Tetragonal SiGeC6 from first principles

This crystal was built from Ge (Fd-3m) by replacing 75% of the Ge by C in an ordered pattern, then making a 1 + 1 superlattice of Ge and Si (001) planes.

How was it computed?
PBE: plane-wave DFT (VASP), gave the structure
G0W0@PBE: many-body GW (VASP), at the PBE geometry
PET-MAD-S 1.6: machine-learned potential, relaxed for itself

Computing times, on virtual CPUs of a shared server
Method | k-points | One run
PBE (VASP) | 8×8×3 | not given
r2SCAN (GPAW) | 8×8×3 | 71 s on 2 CPUs
HSE06@PBE (GPAW) | 5×5×2 | 45 s on 2 CPUs
G0W0@PBE (VASP) | 4×4×1 | not given
PET-MAD-S 1.6 | n/a | under 1 s on 1 CPU
One run is the wall time to compute the 8-atom cell from scratch, at fixed geometry with those k-points, plus any analysis of its bands, orbitals and charges, which differs between methods.

The G0W0@PBE k-mesh misses a band edge, which was reached by a step of 0.20 eV along the PBE bands. The formation energy's elemental references include diamond-cubic C.

Where are the atoms?
The crystal is tetragonal (P-4m2). Its primitive cell in JSON:
{"lattice_angstrom": [[2.8323, 0.0, 0.0], [0.0, 2.8323, 0.0], [0.0, 0.0, 8.3668]], "species": ["Si", "Ge", "C", "C", "C", "C", "C", "C"], "fractional": [[0.0, 0.0, 0.0], [0.0, 0.0, 0.5], [0.5, 0.5, 0.2451], [0.5, 0.5, 0.7549], [0.0, 0.5, 0.3469], [0.0, 0.5, 0.8596], [0.5, 0.0, 0.1404], [0.5, 0.0, 0.6531]]}

What does the calculation predict?
Property | PBE | G0W0@PBE | PET-MAD-S 1.6
Band gap (eV) | 1.34 | 2.10 | n/a
Formation energy (eV/atom) | 0.620 | n/a | 0.616
Volume per atom (Å³) | 8.39 | n/a | 8.26
Mean static permittivity | 9.0 | n/a | n/a

In PBE the gap is indirect; the valence edge is mainly C p. The tight-binding model GFN1-xTB disagrees on the band gap, giving 2.83 eV.

What is known of its stability?
At 0 K, PBE finds no imaginary vibration at the zone centre. In PBE it is unstable against its elements.